Relaxed structures: Ga6Al2N5P3

In Ga6Al2N5P3, one P atom in 6 (site 1 of 3) was replaced by C or Ge. All runs used one cell of 32 atoms, in which the atoms and the lattice relaxed.

Ga6Al2N5P3 (Pm), relaxed in HSE06:
{"group": "Pm", "cell": {"a": 5.918, "b": 3.412, "c": 11.182, "beta": 90.54}, "sites": [["Al", "1a", 0.3358, 0, 0.2784], ["Al", "1a", 0.7077, 0, 0.4856], ["Ga", "1a", 0.2925, 0, 0.769], ["Ga", "1a", 0.6995, 0, 0.021], ["Ga", "1b", 0.1255, 0.5, 0.9895], ["Ga", "1b", 0.1437, 0.5, 0.4837], ["Ga", "1b", 0.8426, 0.5, 0.2523], ["Ga", "1b", 0.8521, 0.5, 0.7206], ["N", "1a", 0.6758, 0, 0.3145], ["N", "1b", 0.1412, 0.5, 0.8114], ["N", "1b", 0.1718, 0.5, 0.3112], ["N", "1b", 0.8341, 0.5, 0.5411], ["N", "1b", 0.837, 0.5, 0.0763], ["P", "1a", 0.3269, 0, 0.0699], ["P", "1a", 0.3423, 0, 0.5624], ["P", "1a", 0.6715, 0, 0.8131]]}

Ga6Al2N5P3 (Pm), relaxed in B3LYP:
{"group": "Pm", "cell": {"a": 5.978, "b": 3.442, "c": 11.303, "beta": 90.46}, "sites": [["Al", "1a", 0.3351, 0, 0.2771], ["Al", "1a", 0.7055, 0, 0.4858], ["Ga", "1a", 0.2943, 0, 0.7671], ["Ga", "1a", 0.699, 0, 0.0199], ["Ga", "1b", 0.129, 0.5, 0.9906], ["Ga", "1b", 0.1429, 0.5, 0.484], ["Ga", "1b", 0.8419, 0.5, 0.2521], ["Ga", "1b", 0.8523, 0.5, 0.7222], ["N", "1a", 0.6733, 0, 0.3157], ["N", "1b", 0.1427, 0.5, 0.8118], ["N", "1b", 0.1725, 0.5, 0.3117], ["N", "1b", 0.833, 0.5, 0.5414], ["N", "1b", 0.8381, 0.5, 0.0757], ["P", "1a", 0.3283, 0, 0.0705], ["P", "1a", 0.3406, 0, 0.5614], ["P", "1a", 0.6715, 0, 0.8128]]}

C substituting for P (site 1 of 3) in Ga6Al2N5P3 (Pm), 1 in 6, spin-polarized, relaxed in r2SCAN:
32
Lattice="0 -6.6361 0 -5.9134 -3.3181 0.0247 0.0467 -3.3181 -11.1178" pbc="T T T"
Ga -0.683 -8.28 -10.972
Ga -4.09 -6.636 -10.988
Ga -0.683 -4.993 -10.972
P -3.925 -9.954 -9.016
N -0.818 -8.276 -9.027
C -3.95 -6.636 -8.985
N -0.818 -4.996 -9.027
Ga -1.708 -9.954 -8.566
Ga -1.958 -6.636 -8.592
Ga -4.935 -11.769 -8.121
Ga -4.935 -8.139 -8.121
P -2.006 -6.636 -6.261
P -2.006 -3.318 -6.27
N -4.885 -8.272 -6.052
N -4.885 -5.001 -6.052
Al -4.164 -9.954 -5.43
Ga -0.766 -8.299 -5.392
Al -4.144 -6.636 -5.368
Ga -0.766 -4.973 -5.392
N -3.971 -6.636 -3.457
N -0.973 -4.974 -3.464
N -3.97 -3.318 -3.507
N -0.973 -1.662 -3.464
Al -1.971 -6.636 -3.123
Al -1.98 -3.318 -3.108
Ga -4.945 -8.318 -2.739
Ga -4.945 -4.954 -2.739
N -4.947 -8.323 -0.765
P -1.962 -6.636 -0.809
N -4.947 -4.95 -0.765
P -2.024 -3.318 -0.771
Ga -4.135 -6.636 -0.176

C substituting for P (site 1 of 3) in Ga6Al2N5P3 (Pm), 1 in 6, spin-polarized, relaxed in PBEsol:
32
Lattice="0 -6.6246 0 -5.9109 -3.3123 0.0299 0.0565 -3.3123 -11.1027" pbc="T T T"
Ga -0.665 -8.26 -10.953
Ga -4.081 -6.625 -10.961
Ga -0.665 -4.989 -10.953
P -3.909 -9.937 -8.997
N -0.802 -8.255 -9.01
C -3.939 -6.625 -8.965
N -0.802 -4.994 -9.01
Ga -1.69 -9.937 -8.566
Ga -1.949 -6.625 -8.587
Ga -4.918 -11.75 -8.099
Ga -4.918 -8.123 -8.099
P -2.011 -6.625 -6.253
P -2.014 -3.312 -6.271
N -4.883 -8.256 -6.046
N -4.883 -4.993 -6.046
Al -4.168 -9.937 -5.422
Ga -0.764 -8.287 -5.384
Al -4.146 -6.625 -5.352
Ga -0.764 -4.962 -5.384
N -0.965 -4.965 -3.455
N -3.971 -3.312 -3.497
N -0.965 -1.66 -3.455
N -3.972 -6.625 -3.44
Al -1.97 -6.625 -3.126
Al -1.98 -3.312 -3.113
Ga -4.942 -8.304 -2.728
Ga -4.942 -4.945 -2.728
N -4.939 -8.31 -0.758
P -1.957 -6.625 -0.806
N -4.939 -4.939 -0.758
P -2.029 -3.312 -0.772
Ga -4.13 -6.625 -0.17

C substituting for P (site 1 of 3) in Ga6Al2N5P3 (Pm), 1 in 6, spin-polarized, relaxed in r2SCAN+rVV10:
32
Lattice="0 -6.6199 0 -5.9004 -3.3099 0.0262 0.0496 -3.3099 -11.0967" pbc="T T T"
Ga -4.079 -6.62 -10.965
Ga -0.676 -8.258 -10.949
Ga -0.676 -4.982 -10.949
P -3.913 -9.93 -8.999
N -0.812 -8.254 -9.008
C -3.94 -6.62 -8.967
N -0.812 -4.986 -9.008
Ga -1.701 -9.93 -8.552
Ga -1.951 -6.62 -8.578
Ga -4.922 -11.74 -8.1
Ga -4.922 -8.119 -8.1
P -2.002 -6.62 -6.251
P -2.002 -3.31 -6.261
N -4.873 -8.251 -6.041
N -4.873 -4.988 -6.041
Al -4.154 -9.93 -5.42
Ga -0.763 -8.279 -5.382
Al -4.134 -6.62 -5.355
Ga -0.763 -4.961 -5.382
N -0.969 -4.961 -3.456
N -3.961 -3.31 -3.5
N -0.969 -1.659 -3.456
N -3.963 -6.62 -3.448
Al -1.967 -6.62 -3.118
Al -1.976 -3.31 -3.103
Ga -4.934 -8.298 -2.732
Ga -4.934 -4.942 -2.732
N -4.935 -8.303 -0.763
P -1.956 -6.62 -0.806
N -4.935 -4.936 -0.763
P -2.021 -3.31 -0.77
Ga -4.126 -6.62 -0.175

C substituting for P (site 1 of 3) in Ga6Al2N5P3 (Pm), 1 in 6, spin-polarized, relaxed in HSE06:
32
Lattice="0 -6.6224 0 -5.9233 -3.3112 0.0286 0.0541 -3.3112 -11.1232" pbc="T T T"
Ga -0.668 -8.259 -10.976
Ga -4.094 -6.622 -10.984
Ga -0.668 -4.986 -10.976
P -3.925 -9.934 -9.014
N -0.814 -8.255 -9.031
C -3.956 -6.622 -8.982
N -0.814 -4.989 -9.031
Ga -1.702 -9.934 -8.595
Ga -1.961 -6.622 -8.616
Ga -4.933 -11.745 -8.128
Ga -4.933 -8.122 -8.128
P -2.019 -6.622 -6.268
P -2.018 -3.311 -6.282
N -4.893 -8.254 -6.049
N -4.893 -4.99 -6.049
Al -4.172 -9.934 -5.425
Ga -0.753 -8.283 -5.382
Al -4.152 -6.622 -5.36
Ga -0.753 -4.962 -5.382
N -3.975 -6.622 -3.452
N -0.968 -4.963 -3.463
N -3.974 -3.311 -3.505
N -0.968 -1.659 -3.463
Al -1.973 -6.622 -3.12
Al -1.982 -3.311 -3.107
Ga -4.947 -8.301 -2.732
Ga -4.947 -4.944 -2.732
N -4.953 -8.305 -0.763
P -1.966 -6.622 -0.808
N -4.953 -4.939 -0.763
P -2.034 -3.311 -0.774
Ga -4.143 -6.622 -0.173

Ge substituting for P (site 1 of 3) in Ga6Al2N5P3 (Pm), 1 in 6, relaxed in r2SCAN:
32
Lattice="0 -6.7114 0 -5.9839 -3.3557 0.0273 0.0514 -3.3557 -11.2975" pbc="T T T"
Ga -0.67 -8.386 -11.155
Ga -0.67 -5.037 -11.155
P -3.963 -10.067 -9.169
N -0.768 -8.397 -9.165
Ge -3.91 -6.711 -9.232
N -0.768 -5.026 -9.165
Ga -1.707 -10.067 -8.665
Ga -1.677 -6.711 -8.669
Ga -5.086 -11.776 -8.062
Ga -5.086 -8.358 -8.062
P -2.033 -6.711 -6.352
P -2.038 -3.356 -6.351
N -4.991 -8.401 -6.056
N -4.991 -5.022 -6.056
Al -4.205 -6.711 -5.471
Al -4.21 -10.067 -5.444
Ga -0.848 -8.384 -5.448
Ga -0.848 -5.039 -5.448
N -4.012 -6.711 -3.553
N -1.013 -5.032 -3.516
N -4.016 -3.356 -3.531
N -1.013 -1.679 -3.516
Al -1.996 -6.711 -3.141
Al -1.992 -3.356 -3.127
Ga -5.031 -8.377 -2.846
Ga -5.031 -5.046 -2.846
N -5.03 -8.367 -0.881
N -5.03 -5.056 -0.881
P -1.969 -6.711 -0.789
P -1.976 -3.356 -0.8
Ga -4.211 -3.356 -0.257
Ga -4.183 -6.711 -0.218

Ge substituting for P (site 1 of 3) in Ga6Al2N5P3 (Pm), 1 in 6, relaxed in PBEsol:
32
Lattice="0 -6.7001 0 -5.978 -3.35 0.0321 0.0603 -3.35 -11.2892" pbc="T T T"
Ga -0.647 -8.374 -11.141
Ga -0.647 -5.026 -11.141
P -3.943 -10.05 -9.158
N -0.741 -8.385 -9.154
Ge -3.884 -6.7 -9.23
N -0.741 -5.015 -9.154
Ga -1.686 -10.05 -8.666
Ga -1.646 -6.7 -8.671
Ga -5.06 -11.76 -8.038
Ga -5.06 -8.34 -8.038
P -2.046 -6.7 -6.361
P -2.049 -3.35 -6.355
N -4.993 -8.387 -6.043
N -4.993 -5.013 -6.043
Al -4.211 -6.7 -5.463
Al -4.213 -10.05 -5.432
Ga -0.857 -8.369 -5.444
Ga -0.857 -5.032 -5.444
N -4.012 -6.7 -3.543
N -1.013 -5.024 -3.51
N -4.016 -3.35 -3.516
N -1.013 -1.676 -3.51
Al -2 -6.7 -3.143
Al -1.994 -3.35 -3.126
Ga -5.03 -8.361 -2.842
Ga -5.03 -5.039 -2.842
N -5.021 -8.351 -0.88
N -5.021 -5.049 -0.88
P -1.963 -6.7 -0.785
P -1.97 -3.35 -0.792
Ga -4.206 -3.35 -0.265
Ga -4.176 -6.7 -0.214

Ge substituting for P (site 1 of 3) in Ga6Al2N5P3 (Pm), 1 in 6, relaxed in r2SCAN+rVV10:
32
Lattice="0 -6.6928 0 -5.969 -3.3464 0.0283 0.0532 -3.3464 -11.277" pbc="T T T"
Ga -0.663 -8.363 -11.132
Ga -0.663 -5.023 -11.132
P -3.951 -10.039 -9.153
Ge -3.896 -6.693 -9.218
N -0.761 -8.374 -9.147
N -0.761 -5.012 -9.147
Ga -1.699 -10.039 -8.652
Ga -1.668 -6.693 -8.655
Ga -5.069 -11.745 -8.042
Ga -5.069 -8.334 -8.042
P -2.03 -6.693 -6.345
P -2.035 -3.346 -6.344
N -4.979 -8.377 -6.043
N -4.979 -5.008 -6.043
Al -4.195 -6.693 -5.459
Al -4.199 -10.039 -5.432
Ga -0.847 -8.361 -5.439
Ga -0.847 -5.025 -5.439
N -4.002 -6.693 -3.544
N -1.01 -5.018 -3.508
N -4.006 -3.346 -3.522
N -1.01 -1.674 -3.508
Al -1.993 -6.693 -3.136
Al -1.988 -3.346 -3.121
Ga -5.019 -8.354 -2.84
Ga -5.019 -5.032 -2.84
N -5.018 -8.343 -0.88
N -5.018 -5.043 -0.88
P -1.964 -6.693 -0.787
P -1.971 -3.346 -0.798
Ga -4.201 -3.346 -0.259
Ga -4.173 -6.693 -0.218
